ZrTaVSi6 (P2)

This crystal was built from ZrTa2Si6 (C222; itself made from TaSi2 by substitution) by replacing 50% of the Ta by V in an ordered pattern.

How was it computed?
The geometry is from r2SCAN (VASP, 500 eV cutoff) under symmetry constraints. Values from PBE (GPAW) and the machine-learned potential MACE-MPA-0 follow a separate relaxation.

Computing times, on virtual CPUs of a shared server
Method | k-points | One run
r2SCAN (VASP) | 7×7×4 | not given
r2SCAN (GPAW) | 7×7×4 | 3.1 min on 8 CPUs
PBE (GPAW) | 7×7×4 | 3.8 min on 2 CPUs
MS2 (VASP) | 7×7×4 | not given
MACE-MPA-0 | n/a | under 1 s on 1 CPU
One run is the wall time to compute the 9-atom cell from scratch, at fixed geometry with those k-points, plus any analysis of its bands, orbitals and charges, which differs between methods.

The density of states is a broadened average over interpolated bands, and can be 20% or more from the value at the Fermi level itself.

Where are the atoms?
The crystal is monoclinic (P2). Its primitive cell in POSCAR format:
ZrTaVSi6
1.0
0 -2.3879 -4.1065
0 -2.435 4.1339
-6.5782 0 0
Si Zr V Ta
6 1 1 1
Direct
0.1621 0.8486 0.007
0.3234 0.1529 0.6557
0.8446 0.6817 0.3373
0.8379 0.1514 0.007
0.6766 0.8471 0.6557
0.1554 0.3183 0.3373
0.5 0.5 0.9977
0.5 0 0.3334
0 0.5 0.669

What does the calculation predict?
Method | Formation energy (eV/atom) | Volume per atom (Å³) | Bulk modulus (GPa) | Density of states within 0.4 eV of E_F (states/eV per atom)
r2SCAN | −0.426 | 14.52 | n/a | 0.28
PBE | −0.469 | 14.76 | n/a | 0.31
MACE-MPA-0 | −0.447 | 14.52 | 188 | n/a

It has no band gap in r2SCAN.

What is known of its stability?
At 0 K, MACE-MPA-0 finds no imaginary vibration in a supercell of 72 atoms. Its r2SCAN energy of mixing from ZrTa2Si6 and ZrV2Si6 in the C222 structure is +8 meV/atom.